Cubic SnZn3Hf4O12 from first principles

This crystal was derived from SnZn3Ti4O12 (Im-3) by replacing Ti by Hf.

Method
VASP relaxed the cell in PBEsol, with PBE PAW potentials (O, Zn, Sn_d, Hf_pv), a 520 eV cutoff, Gaussian smearing of 0.02 eV. That geometry also served for the hybrid HSE06 (VASP) and mBJ (VASP). A copy was also relaxed with the machine-learned potential MACE-MPA-0.

Computing times, on virtual CPUs of a shared server
Method | k-points | One run
PBEsol (VASP) | 4×4×4 | 3.7 min on 1 CPU
mBJ (VASP) | 4×4×4 | 4.7 min on 2 CPUs
HSE06 (VASP) | 2×2×2 | 6.3 min on 6 CPUs
MACE-MPA-0 | n/a | 1 s on 1 CPU
One run is the wall time to compute the 20-atom cell from scratch, at fixed geometry with those k-points, plus any analysis of its bands, orbitals and charges, which differs between methods.

A machine-learned potential finds that this structure, once disturbed, distorts and gains at least 9 meV per atom.

Structure
Cubic, Im-3 (No. 204), with a = 7.778 Å
O 24g (0, 0.178, 0.308)
Hf 8c (1/4, 1/4, 1/4)
Zn 6b (0, 0, 1/2)
Sn 2a (0, 0, 0)

Hf has 6 O at 2.07 Å; Zn has 4 O at 2.03 Å.

Properties
Band gap (eV): PBEsol gives 3.53, HSE06 gives 4.79, mBJ gives 4.63
Formation energy (eV/atom): PBEsol gives −2.669, MACE-MPA-0 gives −2.726
Volume per atom (Å³): PBEsol gives 11.76, MACE-MPA-0 gives 12.17
Bulk modulus (GPa): PBEsol gives 204, MACE-MPA-0 gives 190
Harmonic-mean electron mass (m_e): PBEsol gives 0.833, mBJ gives 1.095
Harmonic-mean hole mass (m_e): PBEsol gives 5.49, mBJ gives 4.45
Shear modulus (GPa): PBEsol gives 86, MACE-MPA-0 gives 80
Debye temperature from elasticity (K): PBEsol gives 464, MACE-MPA-0 gives 449

In PBEsol the gap is indirect; the valence edge is mainly O p and Sn s.

Stability
At 0 K, MACE-MPA-0 finds it unstable, with imaginary vibration at the zone centre (down to 97i cm⁻¹).